Relaxed structures: Cu

Films of Cu with (10-10) faces were cut to different thicknesses. Each has the bulk's composition, and bare surfaces. The in-plane lattice was held at the bulk's, and all atoms relaxed.

The (10-10) surface of Cu (P63/mmc), 6.6 Å film, relaxed in PBEsol (GPAW):
6
Lattice="2.5314 0 0 0 4.1322 0 0 0 18.1006" pbc="T T F"
Cu 1.266 3.099 6.599
Cu 0 1.033 7.189
Cu 0 3.099 8.705
Cu 1.266 1.033 9.396
Cu 1.266 3.099 10.911
Cu 0 1.033 11.502

The (10-10) surface of Cu (P63/mmc), 8.7 Å film, relaxed in PBEsol (GPAW):
8
Lattice="2.5314 0 0 0 4.1322 0 0 0 20.2866" pbc="T T F"
Cu 1.266 3.099 6.576
Cu 0 1.033 7.197
Cu 0 3.099 8.688
Cu 1.266 1.033 9.421
Cu 1.266 3.099 10.866
Cu 0 1.033 11.598
Cu 0 3.099 13.09
Cu 1.266 1.033 13.71

The (10-10) surface of Cu (P63/mmc), 10.9 Å film, relaxed in PBEsol (GPAW):
10
Lattice="2.5314 0 0 0 4.1322 0 0 0 22.4726" pbc="T T F"
Cu 1.266 3.099 6.582
Cu 0 1.033 7.177
Cu 0 3.099 8.693
Cu 1.266 1.033 9.416
Cu 1.266 3.099 10.865
Cu 0 1.033 11.608
Cu 0 3.099 13.056
Cu 1.266 1.033 13.78
Cu 1.266 3.099 15.295
Cu 0 1.033 15.89

The (10-10) surface of Cu (P63/mmc), 13.1 Å film, relaxed in PBEsol (GPAW):
12
Lattice="2.5314 0 0 0 4.1322 0 0 0 24.6586" pbc="T T F"
Cu 1.266 3.099 6.594
Cu 0 1.033 7.189
Cu 0 3.099 8.699
Cu 1.266 1.033 9.417
Cu 1.266 3.099 10.865
Cu 0 1.033 11.61
Cu 0 3.099 13.048
Cu 1.266 1.033 13.794
Cu 1.266 3.099 15.241
Cu 0 1.033 15.96
Cu 0 3.099 17.47
Cu 1.266 1.033 18.065
